Relaxed structures: BaCu2O2

In BaCu2O2, one Ba atom in 6 was replaced by Sr, Y or Cs. All runs used one cell of 30 atoms, in which the atoms and the lattice relaxed.

BaCu2O2 (started in I41/amd), relaxed in r2SCAN0:
{"group": "Fddd", "origin": 2, "cell": {"a": 8.068, "b": 8.072, "c": 10.041}, "sites": [["Ba", "8a", 0.125, 0.125, 0.125], ["Cu", "16d", 0, 0, 0.5], ["O", "16g", 0.125, 0.125, 0.3869]]}

Sr substituting for Ba in BaCu2O2 (I41/amd), 1 in 6, relaxed in r2SCAN:
{"group": "F222", "cell": {"a": 8.037, "b": 9.982, "c": 24.155}, "sites": [["Ba", "4b", 0, 0, 0.5], ["Ba", "8g", 0, 0, 0.1676], ["Ba", "8h", 0.25, 0.25, 0.5853], ["Cu", "16k", 0.1202, 0.1158, 0.7097], ["Cu", "16k", 0.1257, 0.125, 0.0419], ["Cu", "16k", 0.1272, 0.1245, 0.3726], ["O", "8f", 0, 0.238, 0], ["O", "8i", 0.25, 0, 0.75], ["O", "16k", 0.0087, 0.2365, 0.3277], ["O", "16k", 0.2483, 0.0114, 0.4164], ["Sr", "4c", 0.25, 0.25, 0.25]]}

Sr substituting for Ba in BaCu2O2 (I41/amd), 1 in 6, relaxed in PBEsol:
{"group": "F222", "cell": {"a": 7.961, "b": 9.907, "c": 23.922}, "sites": [["Ba", "4b", 0, 0, 0.5], ["Ba", "8g", 0, 0, 0.1675], ["Ba", "8h", 0.25, 0.25, 0.5854], ["Cu", "16k", 0.1196, 0.1144, 0.7094], ["Cu", "16k", 0.1257, 0.1251, 0.0419], ["Cu", "16k", 0.127, 0.1243, 0.3727], ["O", "8f", 0, 0.2397, 0], ["O", "8i", 0.25, 0.0017, 0.25], ["O", "16k", 0.0078, 0.2379, 0.3279], ["O", "16k", 0.2482, 0.0098, 0.4165], ["Sr", "4c", 0.25, 0.25, 0.25]]}

Sr substituting for Ba in BaCu2O2 (I41/amd), 1 in 6, relaxed in r2SCAN+rVV10:
{"group": "F222", "cell": {"a": 7.971, "b": 9.973, "c": 23.954}, "sites": [["Ba", "4b", 0, 0, 0.5], ["Ba", "8g", 0, 0, 0.1674], ["Ba", "8h", 0.25, 0.25, 0.5856], ["Cu", "16k", 0.1201, 0.1154, 0.7097], ["Cu", "16k", 0.1259, 0.1253, 0.0419], ["Cu", "16k", 0.1271, 0.1247, 0.3726], ["O", "8f", 0, 0.2392, 0], ["O", "8i", 0.25, 0.0013, 0.25], ["O", "16k", 0.0082, 0.2376, 0.3277], ["O", "16k", 0.2481, 0.0105, 0.4165], ["Sr", "4c", 0.25, 0.25, 0.25]]}

Sr substituting for Ba in BaCu2O2 (I41/amd), 1 in 6, relaxed in HSE06:
{"group": "F222", "cell": {"a": 8.077, "b": 9.987, "c": 24.279}, "sites": [["Ba", "4b", 0, 0, 0.5], ["Ba", "8g", 0, 0, 0.1681], ["Ba", "8h", 0.25, 0.25, 0.5847], ["Cu", "16k", 0.1212, 0.1188, 0.7099], ["Cu", "16k", 0.1256, 0.1246, 0.042], ["Cu", "16k", 0.1276, 0.1248, 0.3728], ["O", "8f", 0, 0.2382, 0], ["O", "8i", 0.25, 0.0015, 0.75], ["O", "16k", 0.0092, 0.2377, 0.3281], ["O", "16k", 0.2482, 0.0107, 0.4164], ["Sr", "4c", 0.25, 0.25, 0.25]]}

Sr substituting for Ba in BaCu2O2 (I41/amd), 1 in 6, relaxed in r2SCAN0:
{"group": "F222", "cell": {"a": 8.005, "b": 9.988, "c": 24.066}, "sites": [["Ba", "4b", 0, 0, 0.5], ["Ba", "8g", 0, 0, 0.1678], ["Ba", "8h", 0.25, 0.25, 0.5851], ["Cu", "16k", 0.1211, 0.1183, 0.7101], ["Cu", "16k", 0.1257, 0.1248, 0.0419], ["Cu", "16k", 0.1275, 0.1249, 0.3727], ["O", "8f", 0, 0.2381, 0], ["O", "8i", 0.25, 0.001, 0.75], ["O", "16k", 0.0089, 0.2374, 0.3279], ["O", "16k", 0.2483, 0.011, 0.4164], ["Sr", "4c", 0.25, 0.25, 0.25]]}

Y substituting for Ba in BaCu2O2 (I41/amd), 1 in 6, relaxed in r2SCAN:
{"group": "F222", "cell": {"a": 8.049, "b": 9.683, "c": 24.582}, "sites": [["Ba", "4b", 0, 0, 0.5], ["Ba", "8g", 0, 0, 0.1656], ["Ba", "8h", 0.25, 0.25, 0.5818], ["Cu", "16k", 0.1148, 0.1111, 0.713], ["Cu", "16k", 0.1285, 0.1249, 0.0431], ["Cu", "16k", 0.1305, 0.1275, 0.3684], ["O", "8f", 0, 0.2335, 0], ["O", "8i", 0.25, 0.0125, 0.25], ["O", "16k", 0.0375, 0.2349, 0.315], ["O", "16k", 0.24, 0.0141, 0.4155], ["Y", "4c", 0.25, 0.25, 0.25]]}

Y substituting for Ba in BaCu2O2 (I41/amd), 1 in 6, relaxed in PBEsol:
{"group": "F222", "cell": {"a": 7.956, "b": 9.636, "c": 24.286}, "sites": [["Ba", "4b", 0, 0, 0.5], ["Ba", "8g", 0, 0, 0.1655], ["Ba", "8h", 0.25, 0.25, 0.5822], ["Cu", "16k", 0.115, 0.1104, 0.7127], ["Cu", "16k", 0.1286, 0.1251, 0.0431], ["Cu", "16k", 0.1307, 0.1283, 0.3687], ["O", "8f", 0, 0.2356, 0], ["O", "8i", 0.25, 0.014, 0.25], ["O", "16k", 0.0349, 0.2368, 0.3155], ["O", "16k", 0.2399, 0.0122, 0.4155], ["Y", "4c", 0.25, 0.25, 0.25]]}

Y substituting for Ba in BaCu2O2 (I41/amd), 1 in 6, relaxed in r2SCAN+rVV10:
{"group": "F222", "cell": {"a": 7.968, "b": 9.696, "c": 24.333}, "sites": [["Ba", "4b", 0, 0, 0.5], ["Ba", "8g", 0, 0, 0.1653], ["Ba", "8h", 0.25, 0.25, 0.5829], ["Cu", "16k", 0.1157, 0.1107, 0.7129], ["Cu", "16k", 0.1288, 0.1256, 0.0431], ["Cu", "16k", 0.13, 0.1282, 0.3688], ["O", "8f", 0, 0.2351, 0], ["O", "8i", 0.25, 0.0143, 0.25], ["O", "16k", 0.0348, 0.2362, 0.3154], ["O", "16k", 0.2402, 0.013, 0.4155], ["Y", "4c", 0.25, 0.25, 0.25]]}

Y substituting for Ba in BaCu2O2 (I41/amd), 1 in 6, relaxed in HSE06:
{"group": "F222", "cell": {"a": 8.11, "b": 9.664, "c": 24.755}, "sites": [["Ba", "4b", 0, 0, 0.5], ["Ba", "8g", 0, 0, 0.1667], ["Ba", "8h", 0.25, 0.25, 0.58], ["Cu", "16k", 0.1151, 0.1147, 0.7134], ["Cu", "16k", 0.1282, 0.1234, 0.043], ["Cu", "16k", 0.132, 0.1265, 0.3681], ["O", "8f", 0, 0.2329, 0], ["O", "8i", 0.25, 0.0109, 0.25], ["O", "16k", 0.0409, 0.2354, 0.3148], ["O", "16k", 0.2403, 0.013, 0.4155], ["Y", "4c", 0.25, 0.25, 0.25]]}

Cs substituting for Ba in BaCu2O2 (I41/amd), 1 in 6, spin-polarized, relaxed in r2SCAN:
{"group": "F222", "cell": {"a": 8.209, "b": 10.024, "c": 24.617}, "sites": [["Ba", "4b", 0, 0, 0.5], ["Ba", "8g", 0, 0, 0.1701], ["Ba", "8h", 0.25, 0.25, 0.5786], ["Cs", "4c", 0.25, 0.25, 0.25], ["Cu", "16k", 0.1219, 0.1307, 0.3785], ["Cu", "16k", 0.1232, 0.1233, 0.0423], ["Cu", "16k", 0.1362, 0.1531, 0.7062], ["O", "8f", 0, 0.235, 0], ["O", "8i", 0.25, 0.0422, 0.75], ["O", "16k", 0.015, 0.2437, 0.6568], ["O", "16k", 0.2489, 0.0146, 0.0843]]}

Cs substituting for Ba in BaCu2O2 (I41/amd), 1 in 6, spin-polarized, relaxed in PBEsol (doubtful):
{"group": "F222", "cell": {"a": 8.139, "b": 9.912, "c": 24.42}, "sites": [["Ba", "4b", 0, 0, 0.5], ["Ba", "8g", 0, 0, 0.1717], ["Ba", "8h", 0.25, 0.25, 0.5796], ["Cs", "4c", 0.25, 0.25, 0.25], ["Cu", "16k", 0.1229, 0.1239, 0.042], ["Cu", "16k", 0.1229, 0.1306, 0.3789], ["Cu", "16k", 0.1342, 0.1495, 0.7059], ["O", "8f", 0, 0.2373, 0], ["O", "8i", 0.25, 0.0384, 0.75], ["O", "16k", 0.0138, 0.2442, 0.6567], ["O", "16k", 0.2482, 0.0132, 0.0838]]}

Cs substituting for Ba in BaCu2O2 (I41/amd), 1 in 6, spin-polarized, relaxed in r2SCAN+rVV10:
{"group": "F222", "cell": {"a": 8.143, "b": 10.008, "c": 24.396}, "sites": [["Ba", "4a", 0, 0, 0], ["Ba", "8g", 0, 0, 0.3294], ["Ba", "8h", 0.25, 0.25, 0.0784], ["Cs", "4d", 0.25, 0.25, 0.75], ["Cu", "16k", 0.1224, 0.1303, 0.8783], ["Cu", "16k", 0.1227, 0.1222, 0.5423], ["Cu", "16k", 0.1358, 0.1529, 0.2063], ["O", "8f", 0, 0.2356, 0.5], ["O", "8i", 0.25, 0.0406, 0.25], ["O", "16k", 0.014, 0.2447, 0.1569], ["O", "16k", 0.2488, 0.013, 0.5845]]}

Cs substituting for Ba in BaCu2O2 (I41/amd), 1 in 6, spin-polarized, relaxed in HSE06:
{"group": "F222", "cell": {"a": 8.253, "b": 10.032, "c": 24.814}, "sites": [["Ba", "4b", 0, 0, 0.5], ["Ba", "8g", 0, 0, 0.1669], ["Ba", "8h", 0.25, 0.25, 0.5781], ["Cs", "4c", 0.25, 0.25, 0.25], ["Cu", "16k", 0.1201, 0.129, 0.3782], ["Cu", "16k", 0.1241, 0.1251, 0.0422], ["Cu", "16k", 0.1366, 0.1532, 0.7062], ["O", "8f", 0, 0.2364, 0], ["O", "8i", 0.25, 0.0439, 0.75], ["O", "16k", 0.0176, 0.2433, 0.6567], ["O", "16k", 0.2486, 0.0147, 0.0843]]}

Cs substituting for Ba in BaCu2O2 (I41/amd), 1 in 6, spin-polarized, relaxed in r2SCAN0:
{"group": "F222", "cell": {"a": 8.182, "b": 10.022, "c": 24.602}, "sites": [["Ba", "4b", 0, 0, 0.5], ["Ba", "8g", 0, 0, 0.1675], ["Ba", "8h", 0.25, 0.25, 0.5778], ["Cs", "4c", 0.25, 0.25, 0.25], ["Cu", "16k", 0.1205, 0.1288, 0.3781], ["Cu", "16k", 0.1237, 0.1244, 0.0423], ["Cu", "16k", 0.1366, 0.1537, 0.7063], ["O", "8f", 0, 0.2357, 0], ["O", "8i", 0.25, 0.0441, 0.75], ["O", "16k", 0.0166, 0.2433, 0.6569], ["O", "16k", 0.2485, 0.0145, 0.0844]]}
